Relaxed structures: CsF

In CsF, every Cs atom was replaced by K or Rb. Each began in the structure of CsF, and the atoms and the lattice relaxed within its symmetry.

KF (Fm-3m), relaxed in PBE (VASP):
{"group": "Fm-3m", "cell": {"a": 5.422}, "sites": [["F", "4b", 0, 0, 0.5], ["K", "4a", 0, 0, 0]]}

RbF (Fm-3m), held on the lattice of CsF, relaxed in PBE (VASP):
{"group": "Fm-3m", "cell": {"a": 6.117}, "sites": [["F", "4b", 0, 0, 0.5], ["Rb", "4a", 0, 0, 0]]}
